Relaxed structures: Cu2ZnSnSSe3

In Cu2ZnSnSSe3, a fraction x of the Se atoms was replaced by Te. Every composition used one cell of 8 atoms with 3 of these sites, and the atoms and the lattice relaxed.

Cu2ZnSnSSe3 (P1), relaxed in PBEsol (VASP):
8
Lattice="5.5886 -0.0001 0.0102 -0.013 5.5919 -0.0028 -2.777 -2.7875 5.5887" pbc="T T T"
Sn 2.762 2.756 0.015
Cu 0.079 0.061 0.081
S 1.347 1.313 1.452
Se 4.236 4.296 1.479
Cu 2.709 0.065 2.728
Zn 0.038 2.737 2.765
Se 1.538 -1.472 4.139
Se -1.526 1.452 4.132
